Relaxed structures: Y8SbAs3Te4

One point defect at a time was put into Y8SbAs3Te4: Sb-on-As antisite; Y vacancy (next to 3 As and 3 Te); Y interstitial. The perfect cell has 32 atoms. Its lattice was held, and the atoms relaxed.

A neutral Sb-on-As antisite in Y8SbAs3Te4 (R-3m), 32-atom cell, relaxed in r2SCAN:
{"group": "C2/m", "cell": {"a": 14.724, "b": 8.501, "c": 14.995, "beta": 109.1}, "sites": [["As", "2b", 0, 0.5, 0], ["As", "4e", 0.25, 0.25, 0], ["As", "4f", 0.25, 0.25, 0.5], ["Sb", "2a", 0, 0, 0], ["Sb", "2c", 0, 0, 0.5], ["Sb", "2d", 0, 0.5, 0.5], ["Te", "4i", 0.2478, 0, 0.2445], ["Te", "4i", 0.2497, 0.5, 0.2499], ["Te", "8j", 0.0002, 0.2502, 0.7505], ["Y", "4i", 0.13, 0.5, 0.8926], ["Y", "4i", 0.1351, 0.5, 0.3882], ["Y", "4i", 0.1356, 0, 0.3875], ["Y", "4i", 0.1358, 0, 0.8888], ["Y", "8j", 0.1228, 0.2608, 0.1106], ["Y", "8j", 0.1288, 0.2514, 0.6161]]}

A neutral Sb-on-As antisite in Y8SbAs3Te4 (R-3m), 32-atom cell, relaxed in PBEsol:
{"group": "C2/m", "cell": {"a": 14.523, "b": 8.385, "c": 14.795, "beta": 109.1}, "sites": [["As", "2b", 0, 0.5, 0], ["As", "4e", 0.25, 0.25, 0], ["As", "4f", 0.25, 0.25, 0.5], ["Sb", "2a", 0, 0, 0], ["Sb", "2c", 0, 0, 0.5], ["Sb", "2d", 0, 0.5, 0.5], ["Te", "4i", 0.2476, 0, 0.2439], ["Te", "4i", 0.2498, 0.5, 0.2498], ["Te", "8j", 0.0002, 0.25, 0.7504], ["Y", "4i", 0.1296, 0.5, 0.8917], ["Y", "4i", 0.1348, 0.5, 0.3873], ["Y", "4i", 0.1354, 0, 0.888], ["Y", "4i", 0.1355, 0, 0.3867], ["Y", "8j", 0.1229, 0.2607, 0.1115], ["Y", "8j", 0.1292, 0.2516, 0.6171]]}

A neutral Y vacancy (next to 3 As and 3 Te) in Y8SbAs3Te4 (R-3m), 32-atom cell, relaxed in r2SCAN:
{"group": "R3m", "cell": {"a": 8.501, "c": 42.507}, "sites": [["As", "9b", 0.0078, 0.5039, 0.5004], ["As", "9b", 0.1667, 0.3335, 0.3336], ["Sb", "3a", 0, 0, 0.4997], ["Sb", "3a", 0, 0, 0.9995], ["Te", "3a", 0, 0, 0.2495], ["Te", "3a", 0, 0, 0.7498], ["Te", "9b", 0.0019, 0.501, 0.75], ["Te", "9b", 0.0046, 0.5023, 0.2501], ["Y", "3a", 0, 0, 0.3715], ["Y", "3a", 0, 0, 0.631], ["Y", "3a", 0, 0, 0.8708], ["Y", "9b", 0.0061, 0.5031, 0.3717], ["Y", "9b", 0.0164, 0.5082, 0.8689], ["Y", "9b", 0.172, 0.3441, 0.462], ["Y", "9b", 0.1726, 0.3452, 0.9626]]}

A neutral Y vacancy (next to 3 As and 3 Te) in Y8SbAs3Te4 (R-3m), 32-atom cell, relaxed in PBEsol:
{"group": "R3m", "cell": {"a": 8.385, "c": 41.942}, "sites": [["As", "9b", 0.0007, 0.5003, 0.0004], ["As", "9b", 0.0044, 0.5022, 0.4999], ["Sb", "3a", 0, 0, 0.4997], ["Sb", "3a", 0, 0, 0.9996], ["Te", "3a", 0, 0, 0.2496], ["Te", "3a", 0, 0, 0.7498], ["Te", "9b", 0.0042, 0.5021, 0.25], ["Te", "9b", 0.0056, 0.5028, 0.7504], ["Y", "3a", 0, 0, 0.372], ["Y", "3a", 0, 0, 0.6308], ["Y", "3a", 0, 0, 0.8705], ["Y", "9b", 0.0068, 0.5034, 0.3719], ["Y", "9b", 0.0157, 0.5079, 0.8693], ["Y", "9b", 0.1719, 0.3437, 0.4617], ["Y", "9b", 0.1725, 0.3449, 0.9623]]}

A neutral Y interstitial in Y8SbAs3Te4 (R-3m), 32-atom cell, relaxed in r2SCAN:
33
Lattice="-4.2503 7.3618 0 4.2503 7.3618 0 -4.2503 2.4539 -14.1692" pbc="T T T"
Y -4.25 12.745 -12.805
Y -4.25 5 -12.683
Y -6.592 8.264 -12.708
Y -1.909 8.264 -12.708
Y -4.25 10.048 -11.68
Te -4.25 7.361 -10.633
Te -2.3 3.789 -10.492
Te -1.95 11.151 -10.492
Te 0 7.381 -10.448
Y -2.25 6.221 -8.546
Y 0 9.814 -8.458
Y -2 13.583 -8.546
Y -4.25 9.652 -8.408
Sb 0 4.928 -7.065
As -2.087 8.578 -6.975
As 2.087 8.578 -6.975
As 0 12.263 -6.99
Y -2.174 3.643 -5.463
Y -4.25 7.365 -5.519
Y -2.077 11.004 -5.463
Y 0 7.419 -5.431
Te -2.155 6.118 -3.56
Te -4.25 9.775 -3.557
Te 0 9.823 -3.563
Te -2.095 13.48 -3.56
Y 0 4.878 -1.671
Y -2.026 8.59 -1.646
Y 2.026 8.59 -1.646
Y 0 12.165 -1.613
As -2.03 3.613 -0.185
As -2.221 10.975 -0.185
As 0 7.284 -0.147
Sb -4.25 7.407 -0.098

A neutral Y interstitial in Y8SbAs3Te4 (R-3m), 32-atom cell, relaxed in PBEsol:
33
Lattice="-4.1925 7.2617 0 4.1925 7.2617 0 -4.1925 2.4206 -13.9805" pbc="T T T"
Y -4.193 12.565 -12.629
Y -4.193 4.944 -12.521
Y -6.483 8.164 -12.527
Y -1.902 8.164 -12.527
Y -4.193 9.934 -11.506
Te -4.193 7.257 -10.488
Te -2.304 3.728 -10.352
Te -1.889 10.989 -10.352
Te 0 7.281 -10.307
Y -2.214 6.132 -8.444
Y -1.979 13.394 -8.444
Y -4.193 9.526 -8.308
Y 0 9.667 -8.332
Sb 0 4.861 -6.969
As -2.069 8.454 -6.876
As 2.069 8.454 -6.876
As 0 12.097 -6.897
Y -2.144 3.593 -5.378
Y -4.193 7.258 -5.428
Y -2.049 10.855 -5.378
Y 0 7.315 -5.341
Te -2.127 6.035 -3.514
Te -4.193 9.637 -3.506
Te 0 9.691 -3.518
Te -2.066 13.296 -3.514
Y 0 4.813 -1.671
Y -1.997 8.47 -1.641
Y 1.997 8.47 -1.641
Y 0 12.006 -1.613
As -2.009 3.571 -0.193
As -2.183 10.833 -0.193
As 0 7.182 -0.139
Sb -4.193 7.305 -0.098
